Computed properties of CsRbKIrBr6 (F-43m)

CsRbKIrBr6 was derived from Cs2KIrBr6 (Fm-3m) by replacing 50% of the Cs by Rb in an ordered pattern.

How was it computed?
Structure relaxed by HSE06 in our DFT code. Relaxed separately: r2SCAN (our DFT code) and the machine-learned potential PET-OMAD-S.

Computing times, on virtual CPUs of a shared AMD EPYC server
Method | k-points | One run
HSE06 (our DFT code) | 4×4×4 | 1.9 min on 2 CPUs
HSE06 (VASP) | 2×2×2 | not given
r2SCAN (our DFT code) | 4×4×4 | 50 s on 1 CPU
MS-PBEl (VASP) | 4×4×4 | not given
LAK (VASP) | 4×4×4 | not given
PBE0-1/3 (VASP) | 2×2×2 | not given
PET-OMAD-S | n/a | under 1 s on 1 CPU
One run is the wall time to compute the 10-atom cell from scratch, at fixed geometry with those k-points, plus any analysis of its bands, orbitals and charges, which differs between methods. Semilocal runs correct the energies, forces and stresses of HSE06 (VASP) and PBE0-1/3 (VASP) for a coarse k-mesh, and a single run's time leaves them out.

A machine-learned potential finds that this structure, once disturbed, distorts and gains at least 7 meV per atom. Spin-orbit coupling is left out of the properties listed below, though the crystal holds Ir. The formation energy's elemental references include the Br2 molecule.

Where are the atoms?
The crystal is cubic (F-43m). Its primitive cell in extended XYZ format, in Å:
10
Lattice="0 5.6217 5.6217 5.6217 0 5.6217 5.6217 5.6217 0" pbc="T T T"
K 0 0 0
Br 3.132 5.622 5.622
Br 8.111 5.622 5.622
Br 5.622 3.132 5.622
Br 5.622 8.111 5.622
Br 5.622 5.622 3.132
Br 5.622 5.622 8.111
Rb 2.811 2.811 2.811
Cs 8.432 8.432 8.432
Ir 5.622 5.622 5.622

What does the calculation predict?
Property | HSE06 | r2SCAN | PET-OMAD-S
Band gap (eV) | 3.04 | 1.98 | n/a
Formation energy (eV/atom) | −1.369 | −1.468 | −1.265
Volume per atom (Å³) | 35.53 | 34.80 | 33.73
Bulk modulus (GPa) | n/a | n/a | 19

In HSE06 the gap is direct; the valence edge is mainly Ir d and Br p; the conduction edge is mainly Ir d. PBE0-1/3 typically makes a semiconductor's gap 1.1 eV too wide. The hybrid PBE0-1/3 in the program VASP disagrees on the band gap, giving 4.57 eV.

What is known of its stability?
At 0 K, HSE06 finds a vibration that is very soft or unstable.